Computed properties of TiMoCu2 (P-6m2)

This crystal was modelled from TiTaCu2 (P-6m2; itself made from Ti by substitution) by replacing Ta by Mo.

Method
Our DFT code relaxed the cell in r2SCAN, with our DFT code's soft PAW datasets, plane waves to 500 eV, Gaussian smearing of 0.1 eV. A copy was also relaxed with PBEsol (our DFT code).

Computing times, on virtual CPUs of a shared Intel Xeon (Granite Rapids) server
Method | k-points | One run
r2SCAN (our DFT code) | 17×17×5 | 93 s on 1 CPU
r2SCAN (VASP) | 17×17×5 | not given
PBEsol (our DFT code) | 17×17×5 | 52 s on 1 CPU
r2SCAN+rVV10 (VASP) | 17×17×5 | not given
One run is the wall time to compute the 4-atom cell from scratch, at fixed geometry with those k-points, plus any analysis of its bands, orbitals and charges, which differs between methods.

A machine-learned potential finds that this structure, once disturbed, distorts and gains at least 114 meV per atom. The plasma energy is the unscreened one, from the bands' slopes on the Fermi surface, which was sampled on a fine grid of its own, and not on the k-mesh. It is not the plasmon's energy, which is shifted by transitions between bands. Among metals that have been measured, Drude fits to optical data mostly come within 10% of such values for simple and noble metals. They are up to about 40% lower for transition metals and their compounds, and lower still for strongly correlated ones. The mean over directions is a root mean square. The product ρλ of resistivity and mean free path follows from the Fermi surface alone, which was sampled on a fine grid of its own, and not on the k-mesh. It assumes one mean free path λ for all electrons, and gives neither ρ nor λ by itself. The smaller it is, the less resistivity a thin film's or wire's surfaces add. As a guide to real films it is rough: among metals that have been measured, fits to resistivity against thickness match it for some, and are larger for most, at times tenfold. The mean over directions is a harmonic one.

Structure
The crystal is hexagonal (P-6m2). Its primitive cell in fractional coordinates:
a, b, c = 2.659, 2.659, 9.111 Å; α, β, γ = 90°, 90°, 120°
Ti 0 0 0
Cu 0.3333 0.6667 0.2506
Cu 0.3333 0.6667 0.7494
Mo 0 0 0.5

Properties
Property | Method and value
Formation energy (eV/atom) | r2SCAN gives 0.266, PBEsol gives 0.221
Volume per atom (Å³) | r2SCAN gives 13.95, PBEsol gives 13.66
Drude plasma energy (mean over directions), in eV | r2SCAN gives 5.26, PBEsol gives 5.31
Resistivity times mean free path, ρλ (mean over directions), in 10⁻¹⁶ Ω m² | r2SCAN gives 7.95, PBEsol gives 7.61

It has no band gap in r2SCAN, and the states at the Fermi level are mainly Ti d and Mo d. The force field EAM disagrees on the volume per atom, giving 15.11 Å³.

Stability
At 0 K, the machine-learned potential SevenNet-0 finds it unstable against strain. In r2SCAN it is unstable against its elements.